Co4NiPt (P21/m)

This crystal was derived from Co2Pt (Pnma) by making a 4 + 4 superlattice of Pt and Ni (100) planes ({110} on the underlying cubic axes).

We optimised the atoms and lattice with plane-wave PBEsol in VASP, keeping the symmetry. For comparison we relaxed it with the machine-learned potential SevenNet-0.

Computing times, on virtual CPUs of a shared Intel Xeon server
Method | k-points | One run
PBEsol (VASP) | 9×4×3 | 7.8 min on 16 CPUs
SevenNet-0 | n/a | under 1 s on 1 CPU
One run is the wall time to compute the 24-atom cell from scratch, at fixed geometry with those k-points, plus any analysis of its bands, orbitals and charges, which differs between methods.

The density of states is a broadened average over interpolated bands, and can be 20% or more from the value at the Fermi level itself. The spins were started parallel, and another order may lie lower. The k-mesh alone can make changes of about 3% in the density of states, so its trend here is hardly resolved.

The crystal is monoclinic, P21/m (No. 11), with a = 7.545 Å, b = 3.560 Å, c = 10.081 Å, β = 90.0°. Its sites are Co 2e (0.261, 1/4, 0.6804), 2e (0.251, 1/4, 0.1999), 2e (0.247, 1/4, 0.4411), 2e (0.244, 1/4, 0.9377), 2e (0.415, 3/4, 0.3203), 2e (0.581, 1/4, 0.2005), 2e (0.084, 3/4, 0.5565), 2e (0.081, 3/4, 0.0611); Ni 2e (0.088, 3/4, 0.3203), 2e (0.582, 1/4, 0.4402); Pt 2e (0.916, 1/4, 0.1927), 2e (0.410, 3/4, 0.0707).

Property | PBEsol | SevenNet-0
Formation energy (eV/atom) | −0.016 | −0.010
Spin moment per atom (μB) | 1.29 | n/a
Volume per atom (Å³) | 11.28 | 11.75
Bulk modulus (GPa) | n/a | 206
Density of states within 0.4 eV of E_F (states/eV per atom) | 1.12 | n/a

It has no band gap in PBEsol, and the states at the Fermi level are mainly Co d.

At 0 K, SevenNet-0 finds no imaginary vibration in a supercell of 48 atoms.